Relaxed structures from a DFT study of Ag on Zr's site in ZrO2 (P21/c)

They can include metastable forms and reference structures, such as a clean host or a free molecule. Learned potentials proposed many of the starting structures, and made any amorphous part.

A periodic cell (1 Ag, 48 O and 23 Zr atoms, net moment 1 μB), relaxed in HSE06:
72
Lattice="6.0144 -5.2253 -5.2696 6.0144 5.2253 -5.2696 3.4302 0 10.5104" pbc="T T T"
O 8.53 0.899 -7.083
Zr 10.225 -0.259 -6.782
Zr 7.308 -2.858 -6.379
Zr 7.347 2.419 -6.36
O 9.04 -1.742 -6.022
O 10.92 1.275 -5.419
O 6.228 -1.218 -5.15
O 11.375 -1.276 -5.117
O 6.237 4.075 -5.07
O 8.058 -3.458 -4.461
O 8.095 1.754 -4.444
Zr 9.836 2.793 -4.202
Zr 9.816 -2.405 -4.141
Zr 12.078 0.205 -3.751
Zr 6.916 0.223 -3.737
O 8.643 -0.876 -3.433
O 5.396 -3.968 -2.802
O 5.348 1.299 -2.758
O 10.497 1.333 -2.783
O 5.803 -1.378 -2.526
O 10.967 -1.344 -2.503
O 5.734 3.777 -2.428
O 12.816 0.893 -1.868
O 7.719 -4.328 -1.828
O 2.525 0.885 -1.835
O 7.672 0.87 -1.823
Zr 4.229 -0.226 -1.546
Zr 9.398 -0.22 -1.538
Zr 14.564 -0.169 -1.524
Zr 6.466 -2.807 -1.121
Zr 6.489 2.358 -1.082
O 3.064 -1.742 -0.799
O 8.203 -1.741 -0.824
O 8.206 3.509 -0.81
O 4.917 1.253 -0.113
O 10.071 1.27 -0.137
O 5.397 -1.288 0.103
O 10.524 -1.269 0.117
O 7.25 -3.522 0.749
O 7.25 1.72 0.809
O 12.406 1.707 0.776
Zr 8.962 -2.395 1.081
Zr 8.958 2.844 1.106
Zr 6.053 0.217 1.522
Zr 11.2 0.224 1.524
O 7.76 -0.904 1.824
O 2.702 -0.845 1.827
Ag 0.993 0.101 1.788
O 7.772 4.338 1.829
O 12.888 -0.91 1.851
O 9.661 -3.895 2.434
O 4.498 1.337 2.513
O 9.639 1.349 2.495
O 4.943 -1.357 2.742
O 10.078 -1.346 2.739
O 10.097 3.886 2.764
O 6.821 0.903 3.412
Zr 8.531 -0.208 3.725
Zr 3.454 -0.246 3.763
Zr 5.635 -2.851 4.161
Zr 5.653 2.405 4.161
O 7.296 -1.673 4.464
O 7.369 3.524 4.473
O 9.079 -3.784 4.943
O 4.079 1.263 5.113
O 9.215 1.319 5.124
O 4.52 -1.274 5.387
O 6.403 1.73 6.049
Zr 8.139 -2.427 6.307
Zr 8.119 2.864 6.37
Zr 5.229 0.22 6.779
O 6.914 -0.911 7.086

A periodic cell (1 Ag, 48 O and 23 Zr atoms, charge -1), relaxed in HSE06:
72
Lattice="6.0144 -5.2253 -5.2696 6.0144 5.2253 -5.2696 3.4302 0 10.5104" pbc="T T T"
O 8.502 0.834 -7.081
Zr 10.335 -0.186 -6.856
Zr 7.402 -2.765 -6.392
Zr 7.36 2.351 -6.382
O 9.097 -1.715 -6.079
O 10.928 1.27 -5.339
O 6.246 -1.287 -5.155
O 6.219 3.854 -5.174
O 11.432 -1.242 -5.135
O 8.093 -3.325 -4.393
O 8.097 1.757 -4.446
Zr 9.881 -2.348 -4.167
Zr 9.845 2.824 -4.19
Zr 4.701 -2.43 -4.107
Zr 6.926 0.202 -3.744
Zr 12.071 0.249 -3.736
O 8.69 -0.83 -3.457
O 5.344 1.273 -2.772
O 10.509 1.359 -2.741
O 5.176 -3.78 -2.636
O 5.857 -1.328 -2.532
O 10.985 -1.33 -2.509
O 5.684 3.738 -2.452
O 2.529 0.878 -1.793
O 7.666 0.866 -1.827
O 12.829 0.865 -1.812
O 7.658 -4.357 -1.623
Zr 14.529 -0.255 -1.584
Zr 4.264 -0.232 -1.539
Zr 9.393 -0.215 -1.534
Zr 6.484 -2.866 -1.135
Zr 6.477 2.385 -1.116
O 8.232 3.442 -0.853
O 3.059 -1.753 -0.825
O 8.227 -1.731 -0.823
O 4.907 1.278 -0.121
O 10.066 1.273 -0.13
O 5.379 -1.25 0.1
O 10.542 -1.263 0.11
O 12.383 1.745 0.795
O 7.224 1.751 0.83
O 7.203 -3.42 0.877
Ag 1.206 0.168 0.855
Zr 8.952 -2.389 1.085
Zr 8.965 2.821 1.069
Zr 6.037 0.217 1.531
Zr 11.212 0.225 1.511
O 2.698 -0.773 1.728
O 12.915 -0.875 1.776
O 7.783 -0.85 1.808
O 7.797 4.369 1.787
O 9.654 -3.876 2.487
O 9.625 1.344 2.489
O 4.493 1.378 2.515
O 4.927 -1.342 2.723
O 10.098 -1.34 2.733
O 10.107 3.869 2.729
O 6.789 0.853 3.456
Zr 3.294 -0.166 3.715
Zr 8.519 -0.23 3.727
Zr 5.618 -2.81 4.158
Zr 5.621 2.389 4.17
O 7.368 -1.771 4.429
O 7.355 3.469 4.434
O 9.263 -3.998 5.102
O 9.217 1.241 5.122
O 4.061 1.275 5.147
O 4.519 -1.26 5.376
O 6.375 1.728 6.081
Zr 8.104 2.825 6.397
Zr 5.193 0.21 6.789
O 6.926 -0.898 7.079

A periodic cell (1 Ag, 48 O and 23 Zr atoms, charge -2, net moment 1 μB), relaxed in HSE06:
72
Lattice="6.0144 -5.2253 -5.2696 6.0144 5.2253 -5.2696 3.4302 0 10.5104" pbc="T T T"
O 8.5 0.831 -7.075
Zr 10.333 -0.193 -6.854
Zr 7.387 -2.801 -6.356
Zr 7.345 2.373 -6.375
O 9.111 -1.719 -6.117
O 10.939 1.254 -5.343
O 6.16 3.82 -5.261
O 6.248 -1.266 -5.153
O 11.436 -1.25 -5.146
O 8.093 -3.254 -4.426
O 8.085 1.772 -4.445
Zr 9.844 -2.354 -4.185
Zr 9.853 2.827 -4.171
Zr 4.725 -2.45 -4.131
Zr 6.921 0.212 -3.749
Zr 12.068 0.237 -3.738
O 8.699 -0.788 -3.469
O 5.341 1.283 -2.774
O 10.499 1.359 -2.737
O 5.187 -3.782 -2.635
O 5.867 -1.334 -2.534
O 10.972 -1.328 -2.512
O 5.699 3.748 -2.472
O 2.53 0.862 -1.8
O 7.658 0.866 -1.816
O 12.814 0.863 -1.82
O 7.68 -4.361 -1.617
Zr 14.546 -0.233 -1.56
Zr 4.265 -0.243 -1.547
Zr 9.39 -0.211 -1.536
Zr 6.491 -2.879 -1.134
Zr 6.466 2.392 -1.118
O 3.065 -1.757 -0.823
O 8.232 -1.737 -0.829
O 8.227 3.435 -0.836
O 4.909 1.266 -0.127
O 10.063 1.272 -0.126
O 5.389 -1.26 0.097
O 10.536 -1.26 0.114
O 7.221 1.75 0.83
O 12.374 1.755 0.806
O 7.205 -3.42 0.881
Zr 8.962 -2.396 1.088
Ag 1.128 0.142 1.066
Zr 8.961 2.828 1.074
Zr 6.04 0.211 1.534
Zr 11.214 0.224 1.521
O 2.779 -0.855 1.816
O 12.921 -0.864 1.763
O 7.8 -0.843 1.795
O 7.795 4.371 1.791
O 9.66 -3.89 2.479
O 9.624 1.349 2.492
O 4.494 1.369 2.505
O 5.018 -1.35 2.747
O 10.097 -1.35 2.736
O 10.118 3.875 2.707
O 6.803 0.868 3.445
Zr 3.318 -0.195 3.717
Zr 8.528 -0.233 3.727
Zr 5.632 -2.816 4.159
Zr 5.614 2.391 4.157
O 7.357 -1.745 4.434
O 7.3 3.497 4.424
O 9.155 -3.921 5.053
O 9.207 1.229 5.122
O 4.068 1.278 5.149
O 4.514 -1.259 5.368
O 6.385 1.727 6.068
Zr 8.111 2.838 6.36
Zr 5.204 0.209 6.78
O 6.933 -0.897 7.072

A periodic cell (1 Ag, 48 O and 23 Zr atoms, charge -3), relaxed in HSE06:
72
Lattice="6.0144 -5.2253 -5.2696 6.0144 5.2253 -5.2696 3.4302 0 10.5104" pbc="T T T"
O 8.481 0.82 -7.07
Zr 10.303 -0.201 -6.833
Zr 7.335 2.405 -6.376
Zr 7.376 -2.851 -6.338
O 9.105 -1.717 -6.133
O 10.958 1.227 -5.341
O 6.142 3.812 -5.336
O 6.258 -1.254 -5.154
O 11.429 -1.266 -5.141
O 8.106 -3.281 -4.487
O 8.081 1.77 -4.453
Zr 4.743 -2.46 -4.154
Zr 9.802 -2.38 -4.205
Zr 9.855 2.83 -4.166
Zr 6.917 0.217 -3.756
Zr 12.06 0.223 -3.734
O 8.688 -0.799 -3.463
O 5.345 1.281 -2.785
O 10.488 1.354 -2.738
O 5.15 -3.762 -2.606
O 5.88 -1.337 -2.536
O 10.961 -1.328 -2.507
O 5.667 3.722 -2.449
O 2.541 0.851 -1.831
O 7.664 0.868 -1.821
O 12.799 0.859 -1.827
Zr 4.266 -0.252 -1.561
Zr 14.567 -0.209 -1.558
O 7.705 -4.345 -1.548
Zr 9.395 -0.211 -1.534
Zr 6.482 -2.867 -1.112
Zr 6.46 2.374 -1.108
O 3.081 -1.773 -0.839
O 8.228 -1.731 -0.82
O 8.212 3.438 -0.832
O 4.913 1.249 -0.135
O 10.063 1.275 -0.127
O 5.4 -1.267 0.092
O 10.535 -1.256 0.116
O 7.23 1.743 0.825
O 12.374 1.76 0.808
O 7.202 -3.41 0.906
Zr 8.971 -2.396 1.09
Zr 8.965 2.834 1.069
Ag 0.903 0.133 1.467
Zr 6.045 0.206 1.533
Zr 11.213 0.226 1.523
O 7.816 -0.835 1.792
O 12.926 -0.849 1.756
O 7.791 4.364 1.792
O 2.871 -0.909 1.86
O 9.673 -3.909 2.441
O 4.501 1.36 2.5
O 9.624 1.36 2.491
O 10.092 -1.362 2.736
O 10.135 3.881 2.672
O 5.114 -1.356 2.757
O 6.826 0.895 3.428
Zr 3.342 -0.218 3.701
Zr 8.54 -0.233 3.725
Zr 5.622 2.398 4.146
Zr 5.643 -2.822 4.154
O 7.336 -1.703 4.446
O 7.269 3.538 4.427
O 9.066 -3.83 4.949
O 9.204 1.23 5.118
O 4.093 1.287 5.138
O 4.508 -1.258 5.351
O 6.407 1.73 6.051
Zr 8.121 2.858 6.323
Zr 5.222 0.209 6.757
O 6.949 -0.898 7.057

A periodic cell (1 Ag, 48 O and 23 Zr atoms, charge -1, net moment 2 μB), relaxed in HSE06:
72
Lattice="6.0144 -5.2253 -5.2696 6.0144 5.2253 -5.2696 3.4302 0 10.5104" pbc="T T T"
O 8.507 0.863 -7.07
Zr 10.253 -0.22 -6.81
Zr 7.323 -2.865 -6.363
Zr 7.334 2.424 -6.367
O 9.064 -1.747 -6.071
O 10.932 1.252 -5.38
O 11.391 -1.277 -5.152
O 6.214 3.964 -5.205
O 6.245 -1.24 -5.149
O 8.068 -3.463 -4.469
O 8.087 1.769 -4.447
Zr 9.792 -2.407 -4.18
Zr 9.847 2.804 -4.187
Zr 6.911 0.228 -3.747
Zr 12.067 0.206 -3.75
O 8.647 -0.856 -3.457
O 5.348 1.338 -2.765
O 10.492 1.339 -2.765
O 5.281 -3.852 -2.697
O 5.834 -1.335 -2.527
O 10.956 -1.344 -2.523
O 5.784 3.83 -2.493
O 12.809 0.872 -1.857
O 2.527 0.868 -1.839
O 7.669 0.873 -1.827
O 7.725 -4.323 -1.734
Zr 4.242 -0.227 -1.551
Zr 9.395 -0.219 -1.544
Zr 14.571 -0.189 -1.546
Zr 6.461 -2.823 -1.12
Zr 6.482 2.381 -1.103
O 3.076 -1.756 -0.823
O 8.212 -1.736 -0.828
O 8.217 3.485 -0.828
O 4.919 1.253 -0.128
O 10.068 1.27 -0.136
O 5.396 -1.278 0.1
O 10.532 -1.264 0.108
O 7.232 -3.484 0.796
O 7.244 1.733 0.799
O 12.388 1.732 0.793
Zr 8.965 -2.395 1.079
Zr 8.966 2.839 1.086
Zr 6.055 0.215 1.519
Zr 11.206 0.222 1.523
Ag 0.978 0.127 1.695
O 2.791 -0.868 1.837
O 7.784 -0.876 1.803
O 12.915 -0.884 1.811
O 7.78 4.348 1.801
O 9.663 -3.898 2.44
O 4.5 1.345 2.5
O 9.634 1.352 2.49
O 5.01 -1.356 2.749
O 10.087 -1.354 2.734
O 10.115 3.883 2.71
O 6.822 0.894 3.413
Zr 3.435 -0.238 3.739
Zr 8.535 -0.222 3.722
Zr 5.64 2.403 4.144
Zr 5.646 -2.842 4.155
O 7.321 -1.697 4.448
O 7.33 3.521 4.436
O 9.084 -3.826 4.969
O 4.08 1.272 5.118
O 9.207 1.279 5.117
O 4.524 -1.269 5.368
O 6.404 1.738 6.04
Zr 8.148 -2.436 6.334
Zr 8.128 2.872 6.327
Zr 5.23 0.221 6.764
O 6.935 -0.892 7.065

A periodic cell (48 O and 24 Zr atoms), relaxed in DD-RSH-CAM:
72
Lattice="6.0144 -5.2253 -5.2696 6.0144 5.2253 -5.2696 3.4302 0 10.5104" pbc="T T T"
O 8.558 0.908 -7.128
Zr 10.256 -0.223 -6.805
Zr 7.357 -2.836 -6.374
Zr 7.357 2.389 -6.374
O 9.056 -1.706 -6.051
O 10.954 1.272 -5.417
O 6.228 -1.272 -5.132
O 11.381 -1.272 -5.141
O 6.228 3.953 -5.132
O 8.126 -3.519 -4.497
O 8.126 1.706 -4.497
Zr 9.825 -2.389 -4.175
Zr 9.825 2.836 -4.175
Zr 12.079 0.223 -3.753
Zr 6.926 0.223 -3.744
O 8.624 -0.908 -3.421
O 5.371 -3.885 -2.778
O 5.371 1.34 -2.778
O 10.524 1.34 -2.787
O 5.797 -1.341 -2.501
O 10.95 -1.341 -2.511
O 5.797 3.885 -2.501
O 7.696 -4.318 -1.868
O 2.543 0.908 -1.858
O 7.696 0.908 -1.868
O 12.849 0.908 -1.877
Zr 14.548 -0.223 -1.554
Zr 4.242 -0.223 -1.535
Zr 9.395 -0.223 -1.545
Zr 6.495 -2.837 -1.114
Zr 6.495 2.389 -1.113
O 3.042 -1.706 -0.782
O 8.195 -1.706 -0.791
O 8.195 3.519 -0.792
O 10.093 1.272 -0.157
O 4.94 1.272 -0.147
O 5.366 -1.272 0.128
O 10.519 -1.272 0.119
O 7.264 -3.519 0.763
O 7.264 1.706 0.763
O 12.417 1.706 0.753
Zr 8.964 -2.389 1.085
Zr 8.964 2.836 1.085
Zr 0.911 0.223 1.526
Zr 6.064 0.223 1.516
Zr 11.217 0.223 1.507
O 2.61 -0.908 1.849
O 7.763 -0.908 1.839
O 12.916 -0.908 1.83
O 7.763 4.318 1.839
O 9.662 -3.885 2.473
O 4.509 1.34 2.482
O 9.662 1.34 2.473
O 10.088 -1.341 2.749
O 10.088 3.885 2.749
O 4.935 -1.341 2.759
O 6.835 0.908 3.392
Zr 3.38 -0.223 3.725
Zr 8.533 -0.223 3.715
Zr 5.634 -2.837 4.146
Zr 5.634 2.389 4.146
O 7.333 -1.706 4.469
O 7.334 3.519 4.468
O 9.231 -3.953 5.103
O 4.078 1.272 5.113
O 9.231 1.272 5.103
O 4.505 -1.272 5.388
O 6.403 1.706 6.023
Zr 8.102 -2.389 6.345
Zr 8.102 2.836 6.345
Zr 5.203 0.223 6.776
O 6.901 -0.908 7.099

A periodic cell (1 Ag, 48 O and 23 Zr atoms, net moment 1 μB), relaxed in DD-RSH-CAM:
72
Lattice="6.0144 -5.2253 -5.2696 6.0144 5.2253 -5.2696 3.4302 0 10.5104" pbc="T T T"
O 8.521 0.92 -7.116
Zr 10.189 -0.266 -6.772
Zr 7.35 2.408 -6.36
O 8.998 -1.708 -5.949
O 10.936 1.28 -5.433
O 6.213 -1.219 -5.151
O 11.382 -1.248 -5.076
O 6.196 4.061 -5.008
O 8.113 -3.298 -4.521
O 8.121 1.718 -4.476
Zr 9.838 2.801 -4.205
Zr 9.932 -2.341 -4.101
Zr 6.938 0.205 -3.756
Zr 12.105 0.241 -3.738
O 8.668 -0.883 -3.394
O 5.384 -3.997 -2.805
O 5.375 1.228 -2.791
O 10.529 1.344 -2.787
O 5.796 -1.409 -2.532
O 10.981 -1.33 -2.471
O 5.564 3.661 -2.342
O 7.76 -4.275 -1.928
O 2.542 0.911 -1.858
O 7.699 0.895 -1.855
O 12.853 0.938 -1.89
Zr 4.228 -0.236 -1.559
Zr 9.393 -0.22 -1.527
Zr 14.556 -0.182 -1.498
Zr 6.464 -2.833 -1.148
Zr 6.492 2.326 -1.089
O 3.045 -1.721 -0.778
O 8.179 -1.716 -0.804
O 8.168 3.546 -0.786
O 10.09 1.279 -0.15
O 4.94 1.258 -0.13
O 5.387 -1.293 0.102
O 10.501 -1.269 0.125
O 7.279 -3.558 0.704
O 12.432 1.679 0.746
O 7.266 1.697 0.797
Zr 8.949 -2.39 1.063
Zr 8.941 2.851 1.113
Zr 6.062 0.207 1.515
Zr 11.2 0.237 1.513
O 2.7 -0.877 1.838
O 7.743 -0.929 1.847
Ag 0.972 0.051 1.794
O 12.832 -0.944 1.881
O 7.76 4.315 1.877
O 9.681 -3.888 2.404
O 4.53 1.352 2.491
O 9.642 1.353 2.476
O 10.056 -1.336 2.738
O 4.94 -1.34 2.76
O 10.077 3.895 2.802
O 6.839 0.923 3.392
Zr 3.431 -0.246 3.748
Zr 8.518 -0.203 3.733
Zr 10.719 -2.83 4.054
Zr 5.643 -2.839 4.16
Zr 5.666 2.396 4.171
O 7.288 -1.653 4.493
O 7.343 3.555 4.518
O 9.129 -3.778 4.923
O 4.096 1.26 5.087
O 9.229 1.322 5.11
O 4.492 -1.282 5.405
O 6.41 1.691 6.029
Zr 8.147 -2.442 6.308
Zr 8.093 2.843 6.401
Zr 5.23 0.206 6.773
O 6.896 -0.948 7.112

A periodic cell (1 Ag, 48 O and 23 Zr atoms, charge -1), relaxed in DD-RSH-CAM:
72
Lattice="6.0144 -5.2253 -5.2696 6.0144 5.2253 -5.2696 3.4302 0 10.5104" pbc="T T T"
O 8.513 0.861 -7.109
Zr 10.325 -0.183 -6.851
Zr 7.411 -2.766 -6.395
Zr 7.361 2.349 -6.383
O 9.08 -1.685 -6.052
O 10.946 1.274 -5.347
O 6.208 3.847 -5.16
O 6.233 -1.298 -5.14
O 11.418 -1.241 -5.118
O 8.115 1.728 -4.474
O 8.124 -3.359 -4.437
Zr 9.879 -2.343 -4.164
Zr 9.841 2.828 -4.191
Zr 4.696 -2.43 -4.101
Zr 6.93 0.201 -3.746
Zr 12.074 0.253 -3.735
O 8.671 -0.859 -3.426
O 5.358 1.267 -2.786
O 10.524 1.358 -2.753
O 5.182 -3.781 -2.637
O 5.841 -1.324 -2.518
O 10.968 -1.327 -2.495
O 5.654 3.726 -2.432
O 7.682 0.895 -1.855
O 2.545 0.903 -1.821
O 12.847 0.89 -1.836
O 7.691 -4.308 -1.662
Zr 14.525 -0.26 -1.582
Zr 4.26 -0.232 -1.538
Zr 9.387 -0.215 -1.53
Zr 6.489 -2.866 -1.135
Zr 6.479 2.381 -1.117
O 3.043 -1.73 -0.804
O 8.208 -1.698 -0.791
O 8.211 3.473 -0.829
O 4.924 1.28 -0.134
O 10.081 1.279 -0.143
O 10.526 -1.264 0.124
O 5.359 -1.249 0.113
Ag 1.215 0.155 0.841
O 7.244 1.723 0.801
O 12.401 1.717 0.769
O 7.223 -3.449 0.851
Zr 8.947 -2.386 1.086
Zr 8.962 2.826 1.069
Zr 6.044 0.22 1.529
Zr 11.212 0.228 1.509
O 2.674 -0.793 1.741
O 7.765 -0.879 1.838
O 12.894 -0.899 1.804
O 7.778 4.34 1.817
O 9.67 -3.876 2.472
O 9.637 1.344 2.475
O 4.513 1.378 2.5
O 4.912 -1.34 2.733
O 10.083 -1.338 2.749
O 10.091 3.872 2.743
O 6.809 0.881 3.43
Zr 3.289 -0.164 3.709
Zr 8.514 -0.235 3.733
Zr 5.623 -2.811 4.157
Zr 5.626 2.387 4.167
O 7.348 -1.743 4.459
O 7.337 3.497 4.466
O 9.291 -4.008 5.09
O 9.234 1.237 5.11
O 4.077 1.277 5.132
O 4.505 -1.263 5.389
O 6.392 1.701 6.054
Zr 8.095 2.825 6.405
Zr 5.196 0.212 6.787
O 6.91 -0.922 7.106

A periodic cell (1 Ag, 48 O and 23 Zr atoms, charge -2, net moment 1 μB), relaxed in DD-RSH-CAM:
72
Lattice="6.0144 -5.2253 -5.2696 6.0144 5.2253 -5.2696 3.4302 0 10.5104" pbc="T T T"
O 8.513 0.866 -7.109
Zr 10.32 -0.189 -6.852
Zr 7.398 -2.802 -6.36
Zr 7.346 2.373 -6.377
O 9.092 -1.678 -6.088
O 10.962 1.256 -5.355
O 6.144 3.806 -5.248
O 6.237 -1.278 -5.137
O 11.423 -1.25 -5.131
O 8.134 -3.297 -4.474
O 8.104 1.735 -4.478
Zr 9.842 -2.348 -4.186
Zr 9.846 2.829 -4.173
Zr 4.72 -2.451 -4.126
Zr 6.924 0.21 -3.749
Zr 12.073 0.241 -3.736
O 8.675 -0.826 -3.433
O 5.356 1.276 -2.79
O 10.516 1.357 -2.753
O 5.2 -3.786 -2.639
O 5.85 -1.33 -2.52
O 10.955 -1.324 -2.496
O 5.668 3.735 -2.451
O 2.546 0.889 -1.829
O 7.679 0.899 -1.848
O 12.834 0.893 -1.846
O 7.715 -4.307 -1.659
Zr 14.542 -0.237 -1.558
Zr 4.258 -0.244 -1.546
Zr 9.386 -0.211 -1.532
Zr 6.497 -2.875 -1.133
Zr 6.469 2.383 -1.117
O 3.045 -1.728 -0.797
O 8.211 -1.699 -0.795
O 8.201 3.473 -0.805
O 4.928 1.269 -0.143
O 10.079 1.28 -0.142
O 5.365 -1.257 0.114
O 10.52 -1.26 0.129
O 7.245 1.72 0.8
O 12.397 1.724 0.775
O 7.229 -3.453 0.851
Zr 8.959 -2.39 1.089
Ag 1.127 0.131 1.07
Zr 8.957 2.832 1.076
Zr 6.048 0.216 1.531
Zr 11.215 0.231 1.516
O 2.748 -0.897 1.847
O 7.779 -0.876 1.829
O 12.902 -0.885 1.788
O 7.774 4.34 1.824
O 9.675 -3.889 2.46
O 9.638 1.35 2.479
O 4.515 1.366 2.49
O 10.099 3.88 2.722
O 5.006 -1.345 2.758
O 10.082 -1.345 2.753
O 6.823 0.897 3.417
Zr 3.315 -0.197 3.714
Zr 8.522 -0.238 3.731
Zr 5.637 -2.816 4.156
Zr 5.62 2.389 4.154
O 7.339 -1.718 4.465
O 7.279 3.529 4.457
O 9.183 -3.925 5.044
O 9.226 1.223 5.106
O 4.086 1.283 5.133
O 4.499 -1.262 5.384
O 6.401 1.696 6.038
Zr 8.097 2.836 6.366
Zr 5.207 0.211 6.781
O 6.917 -0.924 7.1

A periodic cell (1 Ag, 48 O and 23 Zr atoms, charge -3), relaxed in DD-RSH-CAM:
72
Lattice="6.0144 -5.2253 -5.2696 6.0144 5.2253 -5.2696 3.4302 0 10.5104" pbc="T T T"
O 8.501 0.856 -7.106
Zr 10.296 -0.198 -6.835
Zr 7.337 2.404 -6.377
Zr 7.384 -2.848 -6.339
O 9.084 -1.668 -6.103
O 10.98 1.228 -5.353
O 6.117 3.793 -5.332
O 6.242 -1.261 -5.135
O 11.416 -1.269 -5.126
O 8.139 -3.311 -4.53
O 8.1 1.733 -4.486
Zr 9.799 -2.373 -4.205
Zr 9.849 2.825 -4.17
Zr 6.922 0.216 -3.755
Zr 12.069 0.225 -3.736
O 8.666 -0.834 -3.431
O 5.362 1.272 -2.8
O 10.506 1.35 -2.753
O 5.168 -3.762 -2.613
O 5.862 -1.331 -2.521
O 10.947 -1.323 -2.492
O 5.638 3.712 -2.434
O 2.556 0.883 -1.861
O 12.817 0.886 -1.853
O 7.683 0.901 -1.849
O 7.741 -4.295 -1.591
Zr 4.255 -0.254 -1.559
Zr 14.562 -0.213 -1.555
Zr 9.389 -0.212 -1.534
Zr 6.493 -2.867 -1.111
Zr 6.465 2.373 -1.111
O 3.061 -1.742 -0.813
O 8.209 -1.693 -0.786
O 8.19 3.475 -0.796
O 4.933 1.252 -0.152
O 10.079 1.282 -0.144
O 5.378 -1.268 0.107
O 10.516 -1.254 0.132
O 7.25 1.711 0.795
O 12.393 1.731 0.777
O 7.221 -3.439 0.878
Zr 8.966 -2.393 1.093
Zr 8.958 2.839 1.073
Ag 0.905 0.123 1.464
Zr 6.052 0.207 1.534
Zr 11.217 0.235 1.52
O 7.797 -0.867 1.824
O 12.909 -0.87 1.777
O 7.772 4.334 1.826
O 2.848 -0.967 1.907
O 9.688 -3.909 2.426
O 4.519 1.354 2.483
O 9.638 1.36 2.476
O 10.079 -1.355 2.749
O 10.118 3.888 2.685
O 5.105 -1.35 2.773
O 6.843 0.921 3.402
Zr 3.337 -0.219 3.706
Zr 8.534 -0.239 3.728
Zr 5.653 -2.821 4.15
Zr 5.624 2.395 4.141
O 7.324 -1.678 4.473
O 7.244 3.566 4.46
O 9.082 -3.826 4.936
O 9.223 1.224 5.103
O 4.111 1.29 5.127
O 4.493 -1.261 5.364
O 6.425 1.701 6.02
Zr 8.109 2.853 6.331
Zr 8.165 -2.458 6.358
Zr 5.223 0.212 6.757
O 6.93 -0.925 7.085

A periodic cell (1 Ag, 48 O and 23 Zr atoms, charge -1, net moment 2 μB), relaxed in DD-RSH-CAM:
72
Lattice="6.0144 -5.2253 -5.2696 6.0144 5.2253 -5.2696 3.4302 0 10.5104" pbc="T T T"
O 8.527 0.89 -7.106
Zr 10.249 -0.219 -6.81
Zr 7.326 -2.864 -6.364
Zr 7.336 2.421 -6.371
O 9.048 -1.717 -6.038
O 10.945 1.26 -5.388
O 6.187 3.934 -5.215
O 11.375 -1.278 -5.134
O 6.227 -1.244 -5.13
O 8.088 -3.491 -4.491
O 8.108 1.73 -4.481
Zr 9.793 -2.399 -4.173
Zr 9.836 2.803 -4.186
Zr 12.078 0.209 -3.751
Zr 6.916 0.229 -3.747
O 8.626 -0.891 -3.422
O 5.366 1.334 -2.781
O 10.511 1.334 -2.782
O 5.301 -3.838 -2.694
O 5.816 -1.322 -2.507
O 10.942 -1.341 -2.508
O 5.765 3.835 -2.477
O 2.539 0.898 -1.865
O 7.691 0.91 -1.859
O 12.833 0.902 -1.888
O 7.755 -4.281 -1.767
Zr 4.229 -0.225 -1.548
Zr 9.388 -0.221 -1.541
Zr 14.57 -0.201 -1.541
Zr 6.449 -2.806 -1.115
Zr 6.488 2.383 -1.111
O 3.059 -1.729 -0.796
O 8.187 -1.705 -0.798
O 8.201 3.521 -0.799
O 10.087 1.271 -0.154
O 4.938 1.26 -0.145
O 5.375 -1.282 0.115
O 10.508 -1.268 0.124
O 7.253 -3.518 0.758
O 7.264 1.705 0.766
O 12.411 1.701 0.764
Zr 8.957 -2.394 1.079
Zr 8.962 2.841 1.084
Zr 6.065 0.221 1.512
Zr 11.209 0.226 1.519
Ag 0.997 0.145 1.705
O 7.763 -0.909 1.835
O 12.901 -0.904 1.835
O 7.761 4.313 1.833
O 2.758 -0.91 1.878
O 9.678 -3.898 2.426
O 4.518 1.336 2.483
O 9.647 1.349 2.473
O 10.07 -1.353 2.749
O 10.1 3.883 2.717
O 5.004 -1.357 2.764
O 6.841 0.921 3.383
Zr 3.448 -0.254 3.74
Zr 8.529 -0.228 3.727
Zr 5.643 2.399 4.142
Zr 5.656 -2.851 4.153
O 7.308 -1.674 4.478
O 7.295 3.555 4.469
O 9.093 -3.817 4.953
O 4.095 1.268 5.1
O 9.224 1.274 5.103
O 4.513 -1.272 5.377
O 6.42 1.709 6.011
Zr 8.145 -2.436 6.34
Zr 8.125 2.876 6.327
Zr 5.234 0.224 6.762
O 6.915 -0.919 7.096

A periodic cell (1 Ag, 48 O and 23 Zr atoms, charge +1), relaxed in HSE06:
72
Lattice="6.0144 -5.2253 -5.2696 6.0144 5.2253 -5.2696 3.4302 0 10.5104" pbc="T T T"
O 8.555 0.871 -7.083
Zr 10.24 -0.25 -6.779
Zr 7.296 -2.86 -6.36
Zr 7.341 2.373 -6.401
O 9.044 -1.772 -6.016
O 10.901 1.284 -5.406
O 6.095 3.918 -5.254
O 11.378 -1.275 -5.174
O 6.239 -1.26 -5.142
O 8.064 1.768 -4.459
O 8.011 -3.534 -4.359
Zr 9.794 2.81 -4.187
Zr 9.798 -2.421 -4.149
Zr 12.051 0.212 -3.782
Zr 6.908 0.218 -3.734
O 8.634 -0.88 -3.445
O 5.432 -3.902 -2.759
O 10.479 1.333 -2.787
O 5.345 1.379 -2.725
O 10.969 -1.362 -2.536
O 5.791 -1.324 -2.514
O 5.909 3.911 -2.538
O 12.785 0.87 -1.883
O 2.509 0.887 -1.825
O 7.676 0.879 -1.838
Zr 9.406 -0.213 -1.552
Zr 14.549 -0.117 -1.627
O 7.716 -4.335 -1.497
Zr 4.209 -0.206 -1.528
Zr 6.432 -2.734 -1.074
Zr 6.525 2.374 -1.078
O 3.026 -1.725 -0.798
O 8.2 -1.699 -0.806
O 8.25 3.465 -0.817
O 4.92 1.261 -0.102
O 10.08 1.261 -0.133
O 5.366 -1.275 0.114
O 10.562 -1.277 0.099
O 7.234 -3.473 0.791
O 7.254 1.721 0.8
O 12.412 1.696 0.78
Zr 8.972 -2.375 1.077
Zr 8.973 2.833 1.097
Zr 6.057 0.22 1.526
Zr 11.217 0.208 1.516
O 7.771 -0.891 1.821
Ag 0.991 0.19 1.824
O 7.769 4.358 1.772
O 12.929 -0.927 1.867
O 2.673 -0.824 1.857
O 9.657 -3.891 2.431
O 4.49 1.332 2.528
O 9.661 1.329 2.49
O 4.943 -1.362 2.736
O 10.09 -1.361 2.74
O 10.106 3.88 2.707
O 6.821 0.899 3.412
Zr 8.528 -0.229 3.724
Zr 3.482 -0.261 3.788
Zr 5.642 2.388 4.141
Zr 5.629 -2.853 4.153
O 7.437 3.506 4.438
O 7.305 -1.697 4.455
O 9.086 -3.835 4.959
O 4.102 1.263 5.122
O 9.21 1.258 5.128
O 4.545 -1.281 5.375
O 6.399 1.738 6.039
Zr 8.128 -2.418 6.308
Zr 8.081 2.81 6.385
Zr 5.226 0.206 6.778
O 6.925 -0.889 7.079
